Relaxed structures: InCu3O2

Biaxial strain was applied to InCu3O2 in the (001) plane. Positive strain is tensile. Indices refer to the conventional cell of the ordered crystal (P2). The atoms and the rest of the lattice relaxed, so that the only stress is the imposed one.

InCu3O2 (P2), relaxed in PBE (GPAW):
{"group": "P2", "cell": {"a": 4.685, "b": 4.385, "c": 9.647, "beta": 101.95}, "sites": [["Cu", "2e", 0.2138, 0.2923, 0.148], ["Cu", "2e", 0.2161, 0.7152, 0.3954], ["Cu", "2e", 0.2897, 0.2189, 0.5993], ["In", "2e", 0.2524, 0.7636, 0.859], ["O", "1a", 0, 0.0706, 0], ["O", "1b", 0, 0.9548, 0.5], ["O", "2e", 0.451, 0.4973, 0.2967]]}

InCu3O2 (P2), relaxed in LDA (CP2K):
{"group": "P2", "cell": {"a": 4.64, "b": 4.085, "c": 9.529, "beta": 103.96}, "sites": [["Cu", "2e", 0.0593, 0.7213, 0.8506], ["Cu", "2e", 0.1804, 0.2696, 0.393], ["Cu", "2e", 0.2991, 0.7673, 0.5962], ["In", "2e", 0.3952, 0.2592, 0.1405], ["O", "1a", 0, 0.9613, 0], ["O", "1d", 0.5, 0.0408, 0.5], ["O", "2e", 0.1496, 0.4814, 0.7064]]}

InCu3O2 (P2), +1.2% biaxial strain in the (001) plane, relaxed in PBE (GPAW):
{"group": "P2", "cell": {"a": 4.743, "b": 4.437, "c": 9.448, "beta": 101.97}, "sites": [["Cu", "2e", 0.2145, 0.2931, 0.1487], ["Cu", "2e", 0.2166, 0.7168, 0.3956], ["Cu", "2e", 0.288, 0.2198, 0.5991], ["In", "2e", 0.2491, 0.7588, 0.8598], ["O", "1a", 0, 0.0698, 0], ["O", "1b", 0, 0.9568, 0.5], ["O", "2e", 0.4533, 0.4981, 0.2982]]}

InCu3O2 (P2), +1.2% biaxial strain in the (001) plane, relaxed in LDA (CP2K):
{"group": "P2", "cell": {"a": 4.699, "b": 4.136, "c": 9.313, "beta": 104.04}, "sites": [["Cu", "2e", 0.2081, 0.2767, 0.1501], ["Cu", "2e", 0.2118, 0.7373, 0.3928], ["Cu", "2e", 0.2954, 0.2393, 0.5965], ["In", "2e", 0.2496, 0.7242, 0.8618], ["O", "1a", 0, 0.0333, 0], ["O", "1b", 0, 0.9693, 0.5], ["O", "2e", 0.4423, 0.5212, 0.294]]}

InCu3O2 (P2), +2.4% biaxial strain in the (001) plane, relaxed in PBE (GPAW):
{"group": "P2", "cell": {"a": 4.8, "b": 4.49, "c": 9.255, "beta": 102.03}, "sites": [["Cu", "2e", 0.2157, 0.2943, 0.1492], ["Cu", "2e", 0.2174, 0.7177, 0.396], ["Cu", "2e", 0.2863, 0.2203, 0.5988], ["In", "2e", 0.2459, 0.755, 0.8606], ["O", "1a", 0, 0.0696, 0], ["O", "1b", 0, 0.9581, 0.5], ["O", "2e", 0.4558, 0.4988, 0.2998]]}

InCu3O2 (P2), +2.4% biaxial strain in the (001) plane, relaxed in LDA (CP2K):
{"group": "P2", "cell": {"a": 4.754, "b": 4.185, "c": 9.088, "beta": 103.88}, "sites": [["Cu", "2e", 0.206, 0.2693, 0.1512], ["Cu", "2e", 0.2087, 0.7487, 0.3923], ["Cu", "2e", 0.2971, 0.2503, 0.5957], ["In", "2e", 0.2472, 0.7042, 0.8639], ["O", "1a", 0, 0.0219, 0], ["O", "1b", 0, 0.9866, 0.5], ["O", "2e", 0.4354, 0.5233, 0.2939]]}

InCu3O2 (P2), +3.6% biaxial strain in the (001) plane, relaxed in PBE (GPAW):
{"group": "P2", "cell": {"a": 4.855, "b": 4.543, "c": 9.071, "beta": 102.19}, "sites": [["Cu", "2e", 0.2168, 0.2956, 0.1497], ["Cu", "2e", 0.2185, 0.7184, 0.3967], ["Cu", "2e", 0.2849, 0.221, 0.5981], ["In", "2e", 0.2427, 0.7511, 0.8615], ["O", "1a", 0, 0.0694, 0], ["O", "1b", 0, 0.9592, 0.5], ["O", "2e", 0.4581, 0.4996, 0.3015]]}

InCu3O2 (P2), +3.6% biaxial strain in the (001) plane, relaxed in LDA (CP2K):
{"group": "P2", "cell": {"a": 4.809, "b": 4.234, "c": 8.894, "beta": 104.03}, "sites": [["Cu", "2e", 0.2079, 0.2708, 0.1518], ["Cu", "2e", 0.2105, 0.7501, 0.3929], ["Cu", "2e", 0.2941, 0.252, 0.5955], ["In", "2e", 0.2433, 0.6973, 0.8654], ["O", "1a", 0, 0.0219, 0], ["O", "1b", 0, 0.988, 0.5], ["O", "2e", 0.4384, 0.5249, 0.2953]]}

InCu3O2 (P2), +3.6% biaxial strain in the (001) plane, other dimensions held, relaxed in PBE (GPAW):
{"group": "P2", "cell": {"a": 4.856, "b": 4.543, "c": 9.659, "beta": 102.39}, "sites": [["Cu", "2e", 0.2119, 0.2967, 0.1514], ["Cu", "2e", 0.2121, 0.7048, 0.4006], ["Cu", "2e", 0.2925, 0.212, 0.5957], ["In", "2e", 0.2418, 0.7847, 0.8565], ["O", "1a", 0, 0.0882, 0], ["O", "1b", 0, 0.9537, 0.5], ["O", "2e", 0.4407, 0.4809, 0.3058]]}

InCu3O2 (P2), +3.6% biaxial strain in the (001) plane, other dimensions held, relaxed in LDA (CP2K):
{"group": "P2", "cell": {"a": 4.811, "b": 4.234, "c": 9.543, "beta": 104.56}, "sites": [["Cu", "2e", 0.0595, 0.7083, 0.8491], ["Cu", "2e", 0.1876, 0.2875, 0.3989], ["Cu", "2e", 0.3031, 0.7766, 0.5951], ["In", "2e", 0.387, 0.2382, 0.1432], ["O", "1a", 0, 0.9345, 0], ["O", "1d", 0.5, 0.0472, 0.5], ["O", "2e", 0.138, 0.4986, 0.6972]]}
